Crystal record: KCr4Ni3O12 (Im-3)

The starting structure is that of NaV4Mn3O12 (R-3), with V replaced by Cr, Mn replaced by Ni, and Na replaced by K.

VASP relaxed the atoms and the lattice in PBE+U, with PBE PAW potentials (O, K_sv, Cr_pv, Ni_pv), a 520 eV cutoff, Gaussian smearing of 0.05 eV, U = 3.7 eV on Cr d, U = 6.2 eV on Ni d and 5×5×5 k-points along the computed cell's own vectors. r2SCAN was run once at that geometry, with no U, from the same starting spins. Its potential for Cr has the 3p shell in the core. The spins are collinear and spin–orbit coupling is left out, so no moment has an orbital part. An atom's moment is the part within a sphere round it, so the atoms' moments needn't add up to the cell's. In a test, such moments on V to Ni lay typically 0.2 to 0.4 μB from measured ordered moments. In a test, a search of spin orders like the one below ended with antiparallel spins for three in four known antiferromagnets, and with parallel ones for seven in eight ferromagnets.

Computing times, on virtual CPUs of a shared server
Method | k-points | Work | Runs | Total CPU time
PBE+U (VASP) | 5×5×5 | 1 cell of 20 atoms, relaxed | 12 | 16 h
r2SCAN (VASP) | 5×5×5 | 1 cell of 20 atoms, fixed geometry | 1 | 36 min
A total includes any relaxation, mostly from another method's geometry, and further runs for band edges, spin states, other properties or references, whose cells and meshes can differ.

In a metal, r2SCAN tends to overstate moments. The PBE+U formation energy is against the pure elements, each relaxed by the same method but with no U on Cr or Ni. It includes the fitted corrections of Wang et al. (2021) that the Materials Project uses: −0.687 eV for each O, −1.999 eV for each Cr and −2.541 eV for each Ni. In a test on known compounds, such values lay typically 0.05 eV per atom from measured enthalpies, and over 0.18 in one case of ten. It doesn't show whether the crystal is stable against other compounds.

The crystal is cubic, Im-3 (No. 204), with a = 7.397 Å. These and the sites are of the conventional cell, and the computed one has 20 atoms.

Element | Site | Position | Spin moment in PBE+U (μB) | Spin moment in r2SCAN (μB)
O | 24g | 0, 0.3181, 0.1807 | −0.17 | −0.04
K | 2a | 0, 0, 0 | 0.00 | 0.00
Cr | 8c | 1/4, 1/4, 1/4 | 2.70 | 2.49
Ni | 6b | 0, 0, 1/2 | 1.36 | 1.08

Net spin moment of the 20-atom cell: PBE+U gives 13.00 μB, r2SCAN gives 13.00 μB
Formation energy: PBE+U gives −1.668 eV/atom
Volume: PBE+U gives 10.12 Å³ per atom

In PBE+U the state given has parallel spins, and no gap or one of under 0.1 eV. Its spins started with sizes of 4 μB on Cr and 3 μB on Ni. The crystal was first relaxed from a start with parallel spins, and two other patterns of signs were then tried at that geometry. The first state is the one given. The nearest other had antiparallel spins that don't cancel, with a net moment of 2.00 μB for this cell, and lay 50 meV per atom of Cr or Ni above it. An order that wasn't tried may lie lower. The relaxation kept the symmetry of the atoms and their starting spins. Any distortions of under 0.02 Å were then averaged out. The crystal started in the space group R-3 and ended in Im-3.